Relaxed structures: NbCo4Ag

One point defect at a time was put into NbCo4Ag: Ag vacancy; Nb-on-Ag antisite; O interstitial. The perfect cell has 24 atoms. Its lattice was held, and the atoms relaxed.

NbCo4Ag (F-43m), spin-polarized, relaxed in r2SCAN:
{"group": "F-43m", "cell": {"a": 6.758}, "sites": [["Ag", "4c", 0.25, 0.25, 0.25], ["Co", "16e", 0.1256, 0.1256, 0.6256], ["Nb", "4a", 0, 0, 0]]}

A neutral Ag vacancy in NbCo4Ag (F-43m), 24-atom cell, spin-polarized, relaxed in r2SCAN:
{"group": "P-43m", "cell": {"a": 6.758}, "sites": [["Ag", "3d", 0, 0, 0.5], ["Co", "4e", 0.1246, 0.1246, 0.8754], ["Co", "12i", 0.1275, 0.3772, 0.6228], ["Nb", "4e", 0.2545, 0.2545, 0.2545]]}

A neutral Ag vacancy in NbCo4Ag (F-43m), 24-atom cell, spin-polarized, relaxed in PBEsol:
{"group": "P-43m", "cell": {"a": 6.638}, "sites": [["Ag", "3d", 0, 0, 0.5], ["Co", "4e", 0.1251, 0.1251, 0.8749], ["Co", "12i", 0.1283, 0.3765, 0.6235], ["Nb", "4e", 0.2587, 0.2587, 0.2587]]}

A neutral Nb-on-Ag antisite in NbCo4Ag (F-43m), 24-atom cell, spin-polarized, relaxed in r2SCAN:
{"group": "P-43m", "cell": {"a": 6.758}, "sites": [["Ag", "3d", 0, 0, 0.5], ["Co", "4e", 0.124, 0.124, 0.876], ["Co", "12i", 0.1243, 0.3746, 0.6254], ["Nb", "1b", 0.5, 0.5, 0.5], ["Nb", "4e", 0.2476, 0.2476, 0.2476]]}

A neutral Nb-on-Ag antisite in NbCo4Ag (F-43m), 24-atom cell, spin-polarized, relaxed in PBEsol:
{"group": "P-43m", "cell": {"a": 6.638}, "sites": [["Ag", "3d", 0, 0, 0.5], ["Co", "4e", 0.127, 0.127, 0.873], ["Co", "12i", 0.1293, 0.3772, 0.6228], ["Nb", "1b", 0.5, 0.5, 0.5], ["Nb", "4e", 0.2444, 0.2444, 0.2444]]}

A neutral O interstitial in NbCo4Ag (F-43m), 24-atom cell, spin-polarized, relaxed in r2SCAN:
25
Lattice="-6.7582 0 0 0 0 6.7582 0 6.7582 0" pbc="T T T"
Nb -6.741 0.088 0.01
Co -4.255 0.892 0.832
Co -5.928 2.575 0.839
O -2.517 4.304 0.862
Co -0.671 4.368 0.917
Co -2.471 6.147 0.908
Ag -1.672 1.768 1.708
Ag -5.054 5.153 1.707
Co -5.893 0.934 2.512
Co -4.221 2.593 2.516
Co -0.801 6.043 2.578
Co -2.462 4.368 2.708
Nb -3.369 0.088 3.396
Nb -6.739 3.443 3.398
Co -0.867 0.934 4.244
Co -2.54 2.575 4.209
Co -4.256 4.278 4.207
Co -5.909 5.962 4.228
Ag -5.163 1.658 4.974
Ag -1.672 5.153 5.083
Co -2.547 0.892 5.882
Co -0.863 2.593 5.916
Co -5.931 4.278 5.881
Co -4.242 5.963 5.896
Nb -3.607 3.205 6.53

A neutral O interstitial in NbCo4Ag (F-43m), 24-atom cell, spin-polarized, relaxed in PBEsol:
25
Lattice="-6.6377 0 0 0 0 6.6377 0 6.6377 0" pbc="T T T"
Nb -6.612 0.092 0.005
Co -4.171 0.882 0.813
Co -5.821 2.533 0.812
O -2.425 4.279 0.894
Co -0.676 4.265 0.881
Co -2.438 6.028 0.88
Ag -1.656 1.737 1.663
Ag -4.967 5.049 1.663
Co -5.805 0.899 2.469
Co -4.161 2.543 2.496
Co -0.775 5.929 2.543
Co -2.438 4.265 2.643
Nb -3.314 0.092 3.345
Nb -6.612 3.39 3.345
Co -2.507 2.533 4.135
Co -4.171 4.198 4.134
Co -0.85 0.899 4.151
Co -5.805 5.855 4.151
Ag -5.07 1.634 4.887
Ag -1.655 5.049 4.989
Co -2.506 0.882 5.786
Co -0.823 2.543 5.795
Co -5.822 4.198 5.785
Co -4.161 5.882 5.795
Nb -3.539 3.166 6.418
